Relaxed structures: Cd2Bi2Te5

A uniaxial stress strained Cd2Bi2Te5 along [1-100]. Positive strain is tensile. Indices refer to the conventional cell of the ordered crystal (P-3m1). The atoms and the rest of the lattice relaxed, so that the only stress is the imposed one.

Cd2Bi2Te5 (P-3m1), -0.75% uniaxial strain along [1-100], relaxed in rev-vdW-DF2 (VASP):
{"group": "C2/m", "cell": {"a": 7.779, "b": 4.539, "c": 17.169, "beta": 90.16}, "sites": [["Bi", "4i", 0.1656, 0.5, 0.8841], ["Cd", "4i", 0.003, 0, 0.6403], ["Te", "2a", 0, 0, 0], ["Te", "4i", 0.1676, 0.5, 0.5853], ["Te", "4i", 0.1701, 0.5, 0.2157]]}

Cd2Bi2Te5 (P-3m1), +0.75% uniaxial strain along [1-100], relaxed in rev-vdW-DF2 (VASP):
{"group": "C2/m", "cell": {"a": 7.896, "b": 4.51, "c": 17.105, "beta": 90.45}, "sites": [["Bi", "4i", 0.1686, 0.5, 0.1158], ["Cd", "4i", 0.0041, 0, 0.6395], ["Te", "2a", 0, 0, 0], ["Te", "4i", 0.1611, 0.5, 0.7848], ["Te", "4i", 0.1652, 0.5, 0.4143]]}

Cd2Bi2Te5 (P-3m1), +1.5% uniaxial strain along [1-100], relaxed in rev-vdW-DF2 (VASP):
{"group": "C2/m", "cell": {"a": 7.955, "b": 4.493, "c": 17.082, "beta": 90.95}, "sites": [["Bi", "4i", 0.1714, 0.5, 0.1157], ["Cd", "4i", 0.0088, 0, 0.6392], ["Te", "2a", 0, 0, 0], ["Te", "4i", 0.1543, 0.5, 0.7851], ["Te", "4i", 0.1634, 0.5, 0.4143]]}

Cd2Bi2Te5 (P-3m1), +1.5% uniaxial strain along [1-100], other dimensions held, relaxed in rev-vdW-DF2 (VASP):
{"group": "C2/m", "cell": {"a": 7.955, "b": 4.525, "c": 17.139, "beta": 90.0}, "sites": [["Bi", "4i", 0.1682, 0.5, 0.8848], ["Cd", "4i", 0.0047, 0, 0.3612], ["Te", "2a", 0, 0, 0], ["Te", "4i", 0.1631, 0.5, 0.2137], ["Te", "4i", 0.1643, 0.5, 0.5869]]}
